Relaxed structures: Ta2Nb2AsP3

A uniaxial stress strained Ta2Nb2AsP3 along [010]. Positive strain is tensile. Indices refer to the conventional cell of the ordered crystal (C2). The atoms and the rest of the lattice relaxed, so that the only stress is the imposed one.

Ta2Nb2AsP3 (C2), -1% uniaxial strain along [010], relaxed in PBEsol (GPAW):
{"group": "C2", "cell": {"a": 4.747, "b": 11.25, "c": 4.747, "beta": 90.28}, "sites": [["As", "2b", 0, 0.584, 0.5], ["Nb", "4c", 0.2442, 0.2526, 0.7557], ["P", "2a", 0, 0.0812, 0], ["P", "4c", 0.248, 0.832, 0.7479], ["Ta", "2a", 0, 0.498, 0], ["Ta", "2b", 0, 0.9982, 0.5]]}

Ta2Nb2AsP3 (C2), -2% uniaxial strain along [010], relaxed in PBEsol (GPAW):
{"group": "C2", "cell": {"a": 4.759, "b": 11.136, "c": 4.759, "beta": 90.32}, "sites": [["As", "2b", 0, 0.5836, 0.5], ["Nb", "4c", 0.244, 0.2528, 0.7557], ["P", "2a", 0, 0.0809, 0], ["P", "4c", 0.2478, 0.8316, 0.7478], ["Ta", "2a", 0, 0.4985, 0], ["Ta", "2b", 0, 0.9986, 0.5]]}

Ta2Nb2AsP3 (C2), -3% uniaxial strain along [010], relaxed in PBEsol (GPAW):
{"group": "C2", "cell": {"a": 4.772, "b": 11.022, "c": 4.772, "beta": 90.32}, "sites": [["As", "2b", 0, 0.5831, 0.5], ["Nb", "4c", 0.2441, 0.253, 0.7556], ["P", "2a", 0, 0.0806, 0], ["P", "4c", 0.2477, 0.8313, 0.7478], ["Ta", "2a", 0, 0.499, 0], ["Ta", "2b", 0, 0.9991, 0.5]]}

Ta2Nb2AsP3 (C2), -3% uniaxial strain along [010], other dimensions held, relaxed in PBEsol (GPAW):
{"group": "C2", "cell": {"a": 4.734, "b": 11.022, "c": 4.734, "beta": 90.22}, "sites": [["As", "2b", 0, 0.5834, 0.5], ["Nb", "4c", 0.2442, 0.2529, 0.7555], ["P", "2a", 0, 0.0808, 0], ["P", "4c", 0.2477, 0.8314, 0.7477], ["Ta", "2a", 0, 0.4988, 0], ["Ta", "2b", 0, 0.9989, 0.5]]}
